Relaxed structures: Cd3Zn3S4Se2

In Cd3Zn3S4Se2, a fraction x of the S atoms was replaced by Te. Every composition used one cell of 12 atoms with 4 of these sites, and the atoms and the lattice relaxed.

Cd3Zn3S4Se2 (Cm), relaxed in PBEsol (our DFT code):
{"group": "Cm", "cell": {"a": 17.43, "b": 3.992, "c": 8.088, "beta": 103.38}, "sites": [["Cd", "2a", 0.0059, 0, 0.4886], ["Cd", "2a", 0.163, 0.5, 0.8503], ["Cd", "2a", 0.3376, 0, 0.664], ["S", "2a", 0.0733, 0, 0.8018], ["S", "2a", 0.0914, 0, 0.2746], ["S", "2a", 0.2557, 0.5, 0.1401], ["S", "2a", 0.4162, 0, 0.4416], ["Se", "2a", 0.2395, 0.5, 0.609], ["Se", "2a", 0.4187, 0, 0.9788], ["Zn", "2a", 0.0019, 0, 0.0109], ["Zn", "2a", 0.1661, 0.5, 0.3142], ["Zn", "2a", 0.3306, 0, 0.1761]]}

Cd3Zn3S4Se2 (Cm), relaxed in r2SCAN (our DFT code):
{"group": "Cm", "cell": {"a": 17.544, "b": 4.02, "c": 8.16, "beta": 103.4}, "sites": [["Cd", "2a", 0.0062, 0, 0.4882], ["Cd", "2a", 0.163, 0.5, 0.8506], ["Cd", "2a", 0.3375, 0, 0.6642], ["S", "2a", 0.0729, 0, 0.8021], ["S", "2a", 0.0916, 0, 0.2735], ["S", "2a", 0.2559, 0.5, 0.1405], ["S", "2a", 0.4161, 0, 0.4415], ["Se", "2a", 0.2391, 0.5, 0.6086], ["Se", "2a", 0.4186, 0, 0.9791], ["Zn", "2a", 0.0018, 0, 0.0109], ["Zn", "2a", 0.1664, 0.5, 0.3142], ["Zn", "2a", 0.331, 0, 0.1766]]}

Cd3Zn3S4Se2 (Cm), relaxed in BEEF-vdW (VASP):
{"group": "Cm", "cell": {"a": 17.838, "b": 4.093, "c": 8.297, "beta": 103.41}, "sites": [["Cd", "2a", 0.1626, 0.5, 0.3355], ["Cd", "2a", 0.337, 0, 0.1503], ["Cd", "2a", 0.4944, 0.5, 0.5116], ["S", "2a", 0.0841, 0.5, 0.5585], ["S", "2a", 0.2444, 0, 0.8598], ["S", "2a", 0.4086, 0.5, 0.7257], ["S", "2a", 0.4267, 0.5, 0.1978], ["Se", "2a", 0.0811, 0.5, 0.0207], ["Se", "2a", 0.2606, 0, 0.3918], ["Zn", "2a", 0.1691, 0.5, 0.8231], ["Zn", "2a", 0.3337, 0, 0.6863], ["Zn", "2a", 0.4977, 0.5, 0.9889]]}

Cd3Zn3S4Se2 (Cm), relaxed in r2SCAN+rVV10 (our DFT code):
{"group": "Cm", "cell": {"a": 17.456, "b": 4.0, "c": 8.13, "beta": 103.43}, "sites": [["Cd", "2a", 0.0068, 0, 0.488], ["Cd", "2a", 0.1631, 0.5, 0.8513], ["Cd", "2a", 0.3377, 0, 0.6641], ["S", "2a", 0.0727, 0, 0.802], ["S", "2a", 0.0916, 0, 0.2728], ["S", "2a", 0.2561, 0.5, 0.1408], ["S", "2a", 0.4163, 0, 0.4416], ["Se", "2a", 0.2388, 0.5, 0.6086], ["Se", "2a", 0.4183, 0, 0.9793], ["Zn", "2a", 0.0014, 0, 0.0106], ["Zn", "2a", 0.1663, 0.5, 0.314], ["Zn", "2a", 0.3309, 0, 0.177]]}

Cd3Zn3S4Se2 (Cm), relaxed in r2SCANh (our DFT code):
{"group": "Cm", "cell": {"a": 17.545, "b": 4.017, "c": 8.148, "beta": 103.39}, "sites": [["Cd", "2a", 0.1626, 0.5, 0.3359], ["Cd", "2a", 0.337, 0, 0.1496], ["Cd", "2a", 0.494, 0.5, 0.5117], ["S", "2a", 0.0839, 0.5, 0.5582], ["S", "2a", 0.2442, 0, 0.8598], ["S", "2a", 0.4086, 0.5, 0.7261], ["S", "2a", 0.4268, 0.5, 0.1981], ["Se", "2a", 0.0814, 0.5, 0.0213], ["Se", "2a", 0.2606, 0, 0.3911], ["Zn", "2a", 0.169, 0.5, 0.8235], ["Zn", "2a", 0.3337, 0, 0.6854], ["Zn", "2a", 0.4982, 0.5, 0.9894]]}

Cd3Zn3TeS3Se2 (Cm), relaxed in PBEsol (our DFT code):
{"group": "Cm", "cell": {"a": 17.847, "b": 4.099, "c": 8.206, "beta": 103.42}, "sites": [["Cd", "2a", 0.1651, 0.5, 0.3353], ["Cd", "2a", 0.3443, 0, 0.1721], ["Cd", "2a", 0.4982, 0.5, 0.5084], ["S", "2a", 0.0817, 0.5, 0.5477], ["S", "2a", 0.4136, 0.5, 0.7187], ["S", "2a", 0.428, 0.5, 0.2026], ["Se", "2a", 0.0748, 0.5, 0.0274], ["Se", "2a", 0.2595, 0, 0.3912], ["Te", "2a", 0.2442, 0, 0.8633], ["Zn", "2a", 0.1536, 0.5, 0.8202], ["Zn", "2a", 0.3421, 0, 0.6731], ["Zn", "2a", 0.4949, 0.5, 0.99]]}

Cd3Zn3Te2S2Se2 (Cm), relaxed in PBEsol (our DFT code):
{"group": "Cm", "cell": {"a": 18.128, "b": 4.168, "c": 8.433, "beta": 103.87}, "sites": [["Cd", "2a", 0.0041, 0, 0.5282], ["Cd", "2a", 0.1597, 0.5, 0.3358], ["Cd", "2a", 0.3285, 0, 0.1756], ["S", "2a", 0.0841, 0.5, 0.5559], ["S", "2a", 0.4134, 0.5, 0.7148], ["Se", "2a", 0.0801, 0.5, 0.0194], ["Se", "2a", 0.2523, 0, 0.3988], ["Te", "2a", 0.2457, 0, 0.858], ["Te", "2a", 0.4292, 0.5, 0.2031], ["Zn", "2a", 0.0015, 0, 0.9701], ["Zn", "2a", 0.1587, 0.5, 0.8184], ["Zn", "2a", 0.3426, 0, 0.6719]]}

Cd3Zn3Te2S2Se2 (Cm), relaxed in r2SCAN (our DFT code):
{"group": "Cm", "cell": {"a": 18.267, "b": 4.201, "c": 8.508, "beta": 103.93}, "sites": [["Cd", "2a", 0.1711, 0.5, 0.8242], ["Cd", "2a", 0.3404, 0, 0.6647], ["Cd", "2a", 0.4958, 0.5, 0.471], ["S", "2a", 0.0868, 0, 0.2848], ["S", "2a", 0.4156, 0, 0.4435], ["Se", "2a", 0.2476, 0.5, 0.6015], ["Se", "2a", 0.4201, 0, 0.982], ["Te", "2a", 0.0703, 0, 0.7966], ["Te", "2a", 0.2544, 0.5, 0.1417], ["Zn", "2a", 0.1581, 0.5, 0.3282], ["Zn", "2a", 0.3412, 0, 0.1817], ["Zn", "2a", 0.4987, 0.5, 0.03]]}

Cd3Zn3Te2S2Se2 (Cm), relaxed in BEEF-vdW (VASP):
{"group": "Cm", "cell": {"a": 18.603, "b": 4.279, "c": 8.657, "beta": 103.84}, "sites": [["Cd", "2a", 0.0035, 0, 0.5267], ["Cd", "2a", 0.1604, 0.5, 0.3368], ["Cd", "2a", 0.3286, 0, 0.1745], ["S", "2a", 0.0839, 0.5, 0.5562], ["S", "2a", 0.4139, 0.5, 0.716], ["Se", "2a", 0.0803, 0.5, 0.019], ["Se", "2a", 0.2529, 0, 0.3992], ["Te", "2a", 0.2451, 0, 0.8578], ["Te", "2a", 0.4289, 0.5, 0.2026], ["Zn", "2a", 0.0017, 0, 0.9707], ["Zn", "2a", 0.1584, 0.5, 0.8168], ["Zn", "2a", 0.3423, 0, 0.6736]]}

Cd3Zn3Te2S2Se2 (Cm), relaxed in r2SCAN+rVV10 (our DFT code):
{"group": "Cm", "cell": {"a": 18.158, "b": 4.178, "c": 8.473, "beta": 103.99}, "sites": [["Cd", "2a", 0.004, 0, 0.5294], ["Cd", "2a", 0.159, 0.5, 0.3341], ["Cd", "2a", 0.3288, 0, 0.177], ["S", "2a", 0.0845, 0.5, 0.5564], ["S", "2a", 0.4129, 0.5, 0.7149], ["Se", "2a", 0.08, 0.5, 0.0174], ["Se", "2a", 0.2521, 0, 0.3991], ["Te", "2a", 0.246, 0, 0.8588], ["Te", "2a", 0.4301, 0.5, 0.2034], ["Zn", "2a", 0.0014, 0, 0.9695], ["Zn", "2a", 0.1591, 0.5, 0.8182], ["Zn", "2a", 0.3421, 0, 0.6719]]}

Cd3Zn3Te2S2Se2 (Cm), relaxed in r2SCANh (our DFT code):
{"group": "Cm", "cell": {"a": 18.269, "b": 4.195, "c": 8.493, "beta": 103.91}, "sites": [["Cd", "2a", 0.1713, 0.5, 0.8245], ["Cd", "2a", 0.3402, 0, 0.6643], ["Cd", "2a", 0.4958, 0.5, 0.4714], ["S", "2a", 0.0866, 0, 0.285], ["S", "2a", 0.4156, 0, 0.4438], ["Se", "2a", 0.2477, 0.5, 0.6018], ["Se", "2a", 0.42, 0, 0.9813], ["Te", "2a", 0.0707, 0, 0.7965], ["Te", "2a", 0.2544, 0.5, 0.1419], ["Zn", "2a", 0.158, 0.5, 0.3285], ["Zn", "2a", 0.3412, 0, 0.1815], ["Zn", "2a", 0.4986, 0.5, 0.0294]]}

Cd3Zn3Te3SSe2 (Cm), relaxed in PBEsol (our DFT code):
{"group": "Cm", "cell": {"a": 18.385, "b": 4.241, "c": 8.6, "beta": 103.3}, "sites": [["Cd", "2a", 0.007, 0, 0.4874], ["Cd", "2a", 0.1733, 0.5, 0.855], ["Cd", "2a", 0.3293, 0, 0.6793], ["S", "2a", 0.2596, 0.5, 0.1327], ["Se", "2a", 0.2427, 0.5, 0.6145], ["Se", "2a", 0.4123, 0, 0.9758], ["Te", "2a", 0.0745, 0, 0.8071], ["Te", "2a", 0.0964, 0, 0.2722], ["Te", "2a", 0.4089, 0, 0.4421], ["Zn", "2a", 0.1832, 0.5, 0.3198], ["Zn", "2a", 0.3252, 0, 0.1555], ["Zn", "2a", 0.4876, 0.5, 0.0087]]}

Cd3Zn3Te3SSe2 (Cm), relaxed in r2SCAN (our DFT code):
{"group": "Cm", "cell": {"a": 18.518, "b": 4.276, "c": 8.685, "beta": 103.28}, "sites": [["Cd", "2a", 0.1708, 0.5, 0.3207], ["Cd", "2a", 0.3266, 0, 0.1452], ["Cd", "2a", 0.4932, 0.5, 0.5124], ["S", "2a", 0.2404, 0, 0.8672], ["Se", "2a", 0.0877, 0.5, 0.024], ["Se", "2a", 0.2575, 0, 0.386], ["Te", "2a", 0.0914, 0.5, 0.5583], ["Te", "2a", 0.4036, 0.5, 0.7275], ["Te", "2a", 0.4255, 0.5, 0.193], ["Zn", "2a", 0.012, 0, 0.9911], ["Zn", "2a", 0.1744, 0.5, 0.8441], ["Zn", "2a", 0.3168, 0, 0.6804]]}

Cd3Zn3Te4Se2 (Cm), relaxed in PBEsol (our DFT code):
{"group": "Cm", "cell": {"a": 18.904, "b": 4.333, "c": 8.703, "beta": 103.25}, "sites": [["Cd", "2a", 0.0025, 0, 0.4903], ["Cd", "2a", 0.1664, 0.5, 0.8318], ["Cd", "2a", 0.3291, 0, 0.6795], ["Se", "2a", 0.2449, 0.5, 0.6168], ["Se", "2a", 0.4186, 0, 0.9699], ["Te", "2a", 0.0737, 0, 0.8032], ["Te", "2a", 0.0918, 0, 0.2799], ["Te", "2a", 0.2583, 0.5, 0.1304], ["Te", "2a", 0.4102, 0, 0.448], ["Zn", "2a", 0.1749, 0.5, 0.3376], ["Zn", "2a", 0.3383, 0, 0.1552], ["Zn", "2a", 0.4913, 0.5, 0.0074]]}

Cd3Zn3Te4Se2 (Cm), relaxed in r2SCAN (our DFT code):
{"group": "Cm", "cell": {"a": 19.073, "b": 4.368, "c": 8.779, "beta": 103.24}, "sites": [["Cd", "2a", 0.0023, 0, 0.4904], ["Cd", "2a", 0.1663, 0.5, 0.8313], ["Cd", "2a", 0.329, 0, 0.6798], ["Se", "2a", 0.2447, 0.5, 0.6159], ["Se", "2a", 0.4186, 0, 0.9708], ["Te", "2a", 0.0735, 0, 0.8033], ["Te", "2a", 0.0918, 0, 0.2802], ["Te", "2a", 0.2585, 0.5, 0.1299], ["Te", "2a", 0.4101, 0, 0.448], ["Zn", "2a", 0.175, 0.5, 0.3369], ["Zn", "2a", 0.3385, 0, 0.1558], ["Zn", "2a", 0.4916, 0.5, 0.0078]]}
